Tetragonal Pr2FeGa8 from first principles

The starting structure is that of Tm2FeGa8 (P4/mmm), with Tm replaced by Pr.

Method
VASP relaxed the atoms and the lattice in PBE, with PBE PAW potentials (Fe_pv, Ga_d, Pr_3), a 520 eV cutoff, Gaussian smearing of 0.1 eV and 4×4×2 k-points along the computed cell's own vectors. The spins are collinear and spin–orbit coupling is left out, so no moment has an orbital part. An atom's moment is the part within a sphere round it, so the atoms' moments needn't add up to the cell's. In a test, such moments on V to Ni lay typically 0.2 to 0.4 μB from measured ordered moments. In a test, a search of spin orders like the one below ended with antiparallel spins for three in four known antiferromagnets, and with parallel ones for seven in eight ferromagnets.

Computing times, on virtual CPUs of a shared server
Method | k-points | Work | Runs | Total CPU time
PBE (VASP) | 4×4×2 | 1 cell of 22 atoms, relaxed | 10 | 9.3 h
A total includes any relaxation, mostly from another method's geometry, and further runs for band edges, spin states, other properties or references, whose cells and meshes can differ.

The 4f electrons of Pr are frozen in the core, as in Pr³⁺, so no computed moment includes theirs. By Hund's rules the free ion has 3.2 μB, from spin and orbit together, and a crystal's field can lower that. The PBE formation energy is against the pure elements, each relaxed by the same method, and has no fitted corrections. In a test on known compounds, such values lay typically 0.05 eV per atom from measured enthalpies, and over 0.18 in one case of ten. It doesn't show whether the crystal is stable against other compounds.

Results
Property | Method and value
Net spin moment of the 22-atom cell, without the 4f electrons of Pr | PBE gives 0.00 μB
Formation energy | PBE gives −0.415 eV/atom
Volume | PBE gives 19.72 Å³ per atom

In PBE the state given has antiparallel spins that cancel, and no gap or one of under 0.1 eV. Its spins started with sizes of 3 μB on Fe. The cell was doubled to hold this order. The crystal was first relaxed from a start with parallel spins, and two other patterns of signs were then tried at that geometry. The lower lay 18 meV per atom of Fe below the first state, so it was relaxed in its turn and is the one given. The first had no atom with a moment of 0.1 μB or more, with a net moment of 0.01 μB for this cell. An order that wasn't tried may lie lower. The relaxation kept the symmetry of the atoms and their starting spins. Any distortions of under 0.02 Å were then averaged out.

Structure
The crystal is tetragonal (P4/mmm). Its 22-atom cell in extended XYZ format, in Å:
22
Lattice="-4.3347 -4.3347 0 -4.3347 4.3347 0 0 0 -11.5447" pbc="T T T"
Fe -2.167 -2.167 0
Fe -2.167 2.167 0
Ga -4.335 -2.167 -1.289
Ga 0 0 -8.08
Ga -4.335 -2.167 -10.256
Ga -6.502 0 -1.289
Ga -6.502 0 -10.256
Ga -6.502 0 -5.772
Ga 0 0 -3.465
Ga -4.335 -2.167 -5.772
Ga -4.335 2.167 -1.289
Ga -4.335 0 -8.08
Ga -4.335 2.167 -10.256
Ga -2.167 0 -1.289
Ga -2.167 0 -10.256
Ga -2.167 0 -5.772
Ga -4.335 0 -3.465
Ga -4.335 2.167 -5.772
Pr -2.167 -2.167 -3.497
Pr -2.167 -2.167 -8.048
Pr -2.167 2.167 -3.497
Pr -2.167 2.167 -8.048

Spin moments in μB, without the 4f electrons of Pr, in the same order of atoms:
PBE: 1.25 −1.25 0.00 0.00 0.00 0.00 0.00 0.00 0.00 0.00 0.00 0.00 0.00 0.00 0.00 0.00 0.00 0.00 0.02 0.02 −0.02 −0.02